Computed properties of Ta5NbCN2 (P3m1)

The starting structure is that of Ta2N (P-3m1), with 1/3 of the N replaced by C and 1/6 of the Ta replaced by Nb in one ordered arrangement.

Method
We optimised the atoms and lattice with plane-wave r2SCAN in our DFT code, keeping the symmetry. For comparison we relaxed it with PBEsol (our DFT code).

Computing times, on virtual CPUs of a shared AMD EPYC server
Method | k-points | One run
r2SCAN (our DFT code) | 12×12×2 | 54 s on 1 CPU
PBEsol (our DFT code) | 12×12×2 | 38 s on 1 CPU
SCAN (VASP) | 12×12×2 | not given
TM (VASP) | 12×12×2 | not given
HSE06 (our DFT code) | 11×11×2 | 58 s on 4 CPUs
PBEsol+DMFT (w2dynamics) | 14×14×4 | not given
One run is the wall time to compute the 9-atom cell from scratch, at fixed geometry with those k-points, plus any analysis of its bands, orbitals and charges, which differs between methods. DMFT's k-points and times are for primitive cells, which can have fewer atoms, and one run covers its bands and all the iterations of its loop.

The formation energy's elemental references include diamond-cubic C. The resistivity is only the part that phonons cause in a perfect, ordered crystal, by the Boltzmann equation with harmonic phonons and no thermal expansion. In tests, half of 74 compounds measured 1.1 to 2 times r2SCAN's value, or 1.2 to 2.1 times PBEsol's, in part from their defects. A quarter measured more, carbides often several times as much, and a few about a third less than was computed. Spin-orbit coupling is left out, and can matter with Ta: in tests with Ta, W, Re, Ir and Pt, leaving it out put the resistivity 4 to 36% low. The mean over directions is the inverse of the mean conductivity, and is near a polycrystal's value.

Structure
The crystal is trigonal (P3m1). Its primitive cell in extended XYZ format, in Å:
9
Lattice="3.1021 0 0 -1.551 2.6865 0 0 0 14.6385" pbc="T T T"
C 0 1.791 9.757
N 0 1.791 0.002
N 0 1.791 4.894
Nb 0 0 3.638
Ta 1.551 0.895 1.236
Ta 0 0 8.504
Ta 1.551 0.895 6.1
Ta 0 0 13.413
Ta 1.551 0.895 11.01

Stability
At 0 K, r2SCAN finds no imaginary vibration in a supercell of 450 atoms.

Properties
Method | Formation energy (eV/atom) | Volume per atom (Å³) | Resistivity from phonons at 300 K (mean over directions), in μΩ cm | Bulk modulus (GPa)
r2SCAN | −0.859 | 13.55 | 32.7 | n/a
PBEsol | −0.856 | 13.37 | 22.7 | 276

It has no band gap in r2SCAN, and the states at the Fermi level are mainly Ta d. It has none in HSE06 either. Dynamical mean-field theory (PBEsol+DMFT in w2dynamics; U = 3.1 eV and J = 0.48 eV on Nb d; a static U of 6 eV on N p) describes the paramagnet at 600 K. Such results depend on U and J, and some true Mott insulators stay metals. The paramagnet is a Fermi liquid. It has a mass enhancement of 1.0 and no large unscreened d moment.